Relaxed structures: Ca3In4Ge2

In Ca3In4Ge2, one In atom in 12 (12-fold site) was replaced by Al or Pb. All runs used one cell of 27 atoms, in which the atoms and the lattice relaxed.

Ca3In4Ge2 (P31m), relaxed in PBEsol:
{"group": "P31m", "cell": {"a": 7.54, "c": 4.504}, "sites": [["Ca", "3c", 0, 0.5817, 0.9997], ["Ge", "2b", "1/3", "2/3", 0.4995], ["In", "1a", 0, 0, 0.0007], ["In", "3c", 0, 0.2621, 0.5004]]}

Ca3In4Ge2 (P31m), relaxed in r2SCAN+rVV10:
{"group": "P31m", "cell": {"a": 7.571, "c": 4.514}, "sites": [["Ca", "3c", 0, 0.4178, 0.0003], ["Ge", "2b", "1/3", "2/3", 0.5005], ["In", "1a", 0, 0, 0.9993], ["In", "3c", 0, 0.7375, 0.4996]]}

Al substituting for In (12-fold site) in Ca3In4Ge2 (P31m), 1 in 12, relaxed in r2SCAN:
27
Lattice="-3.8104 -6.5512 4.531 7.5787 0.0243 4.531 -3.7685 6.5273 4.5314" pbc="T T T"
In -0.036 0.062 0.081
In -1.037 -1.71 2.268
In 1.999 0.043 2.268
Al -1.011 1.751 2.279
Ca -2.217 -3.818 4.529
Ca 1.556 -2.695 4.519
Ca -3.193 -0.03 4.544
Ca 4.415 0.011 4.529
In -0.046 0.08 4.459
Ca 1.623 2.75 4.544
Ca -2.193 3.798 4.552
In 2.788 -4.828 6.77
Ge 0 -4.346 6.783
Ge -3.844 -2.321 6.804
Ge 3.764 -2.172 6.783
In -1.022 -1.698 6.767
In -5.606 -0.055 6.829
In 1.982 0.036 6.767
In -0.99 1.715 6.812
Ge -3.799 2.162 6.798
Ge 3.932 2.169 6.804
Ge 0.027 4.371 6.798
In 2.851 4.828 6.829
Ca -3.159 -0.021 9.049
Ca 1.598 2.726 9.049
Ca 1.599 -2.77 9.051
In 0.018 -0.032 9.057

Al substituting for In (12-fold site) in Ca3In4Ge2 (P31m), 1 in 12, relaxed in PBEsol:
27
Lattice="-3.7776 -6.4878 4.5025 7.5074 0.0276 4.5025 -3.73 6.4605 4.5028" pbc="T T T"
In -0.034 0.06 0.063
In -1.023 -1.675 2.253
In 1.963 0.049 2.253
Al -0.985 1.706 2.262
In -0.047 0.082 4.45
Ca -2.197 -3.775 4.496
Ca 1.539 -2.666 4.492
Ca -3.169 -0.033 4.517
Ca 4.368 0.015 4.496
Ca 1.613 2.728 4.517
Ca -2.165 3.749 4.52
In 2.762 -4.784 6.719
Ge -0.005 -4.301 6.74
Ge 3.727 -2.146 6.74
In -1.016 -1.676 6.724
In 1.959 0.042 6.724
Ge -3.805 -2.299 6.762
In -5.553 -0.057 6.787
In -0.98 1.698 6.78
Ge -3.764 2.143 6.756
Ge 3.893 2.146 6.762
Ge 0.026 4.331 6.756
In 2.826 4.781 6.787
Ca 1.59 -2.755 8.996
Ca -3.133 -0.021 8.995
In 0.023 -0.04 9
Ca 1.584 2.703 8.995

Al substituting for In (12-fold site) in Ca3In4Ge2 (P31m), 1 in 12, relaxed in r2SCAN+rVV10:
27
Lattice="-3.794 -6.5189 4.5071 7.5425 0.0263 4.5071 -3.7487 6.493 4.5075" pbc="T T T"
In -0.036 0.062 0.074
In -1.031 -1.697 2.255
In 1.985 0.044 2.255
Al -1.002 1.735 2.268
In -0.045 0.078 4.44
Ca -2.207 -3.799 4.504
Ca 1.547 -2.68 4.495
Ca -3.177 -0.033 4.521
Ca 4.393 0.011 4.504
Ca 1.617 2.735 4.521
Ca -2.182 3.779 4.528
In 2.773 -4.803 6.733
Ge -0.002 -4.324 6.747
Ge 3.746 -2.16 6.747
In -1.017 -1.688 6.732
In 1.97 0.037 6.732
Ge -3.825 -2.307 6.769
In -5.58 -0.052 6.793
In -0.984 1.704 6.777
Ge -3.778 2.151 6.763
Ge 3.91 2.159 6.769
Ge 0.026 4.348 6.763
In 2.835 4.807 6.793
Ca 1.591 -2.755 9.004
Ca -3.144 -0.024 9.001
In 0.019 -0.032 9.01
Ca 1.593 2.711 9.001

Pb substituting for In (12-fold site) in Ca3In4Ge2 (P31m), 1 in 12, relaxed in r2SCAN:
27
Lattice="-3.7855 -6.6289 4.5511 7.6335 -0.0361 4.5511 -3.8387 6.6489 4.5357" pbc="T T T"
In -0.985 -1.729 2.269
In 1.99 -0.011 2.269
Pb -0.998 1.728 2.264
Ca -2.199 -3.853 4.55
Ca -3.149 0.033 4.53
Ca 4.436 -0.023 4.55
Ca 1.546 2.744 4.53
Ca -2.238 3.876 4.518
Ca 1.636 -2.834 4.566
In 0.057 -0.099 4.626
Ge 0.016 -4.447 6.835
Ge 3.843 -2.237 6.835
Ge -3.775 -2.11 6.808
In -5.576 0.049 6.785
In -1.004 1.738 6.789
Ge -3.804 2.249 6.809
Ge 3.715 2.214 6.808
Ge -0.045 4.419 6.809
In 2.745 4.853 6.785
In 2.829 -4.9 6.863
In -0.978 -1.781 6.858
In 2.031 -0.044 6.858
Ca 1.595 -2.763 9.108
Ca -3.189 0.014 9.099
In -0.007 0.012 9.113
Ca 1.582 2.769 9.099
In 0.04 -0.069 13.54

Pb substituting for In (12-fold site) in Ca3In4Ge2 (P31m), 1 in 12, relaxed in PBEsol:
27
Lattice="-3.7474 -6.5686 4.5137 7.5623 -0.0389 4.5137 -3.8073 6.5944 4.5013" pbc="T T T"
Pb -0.985 1.706 2.247
In -0.967 -1.714 2.252
In 1.968 -0.019 2.252
Ca -2.174 -3.816 4.512
Ca 1.624 -2.812 4.528
Ca -3.123 0.034 4.497
Ca 4.392 -0.025 4.512
Ca 1.532 2.721 4.497
Ca -2.219 3.844 4.488
In 0.057 -0.099 4.586
In -5.54 0.055 6.728
In -0.991 1.717 6.732
In 2.723 4.825 6.728
In 2.808 -4.864 6.809
Ge 0.016 -4.407 6.78
Ge 3.809 -2.217 6.78
Ge -3.746 -2.094 6.753
In -0.968 -1.758 6.806
In 2.007 -0.041 6.806
Ge -3.771 2.23 6.755
Ge 3.687 2.197 6.753
Ge -0.045 4.381 6.755
Ca 1.578 -2.733 9.028
Ca -3.168 0.019 9.024
In -0.013 0.022 9.036
Ca 1.568 2.752 9.024
In 0.039 -0.067 13.441

Pb substituting for In (12-fold site) in Ca3In4Ge2 (P31m), 1 in 12, relaxed in r2SCAN+rVV10:
27
Lattice="-3.7641 -6.5944 4.524 7.593 -0.0374 4.524 -3.8203 6.6169 4.5098" pbc="T T T"
In -0.979 -1.72 2.256
In 1.979 -0.012 2.256
Pb -0.99 1.715 2.251
Ca -2.189 -3.835 4.525
Ca 1.628 -2.82 4.54
Ca -3.13 0.037 4.502
Ca 4.415 -0.022 4.525
Ca 1.533 2.729 4.502
Ca -2.227 3.857 4.489
In 0.059 -0.102 4.598
In -5.55 0.053 6.744
In -0.997 1.727 6.747
In 2.729 4.833 6.744
In 2.817 -4.878 6.824
Ge 0.016 -4.424 6.796
Ge 3.824 -2.226 6.796
Ge -3.756 -2.097 6.767
In -0.971 -1.769 6.818
In 2.018 -0.044 6.818
Ge -3.784 2.239 6.769
Ge 3.694 2.205 6.767
Ge -0.047 4.397 6.769
Ca -3.173 0.017 9.045
Ca 1.572 2.756 9.045
Ca 1.586 -2.747 9.055
In -0.009 0.015 9.059
In 0.041 -0.071 13.462
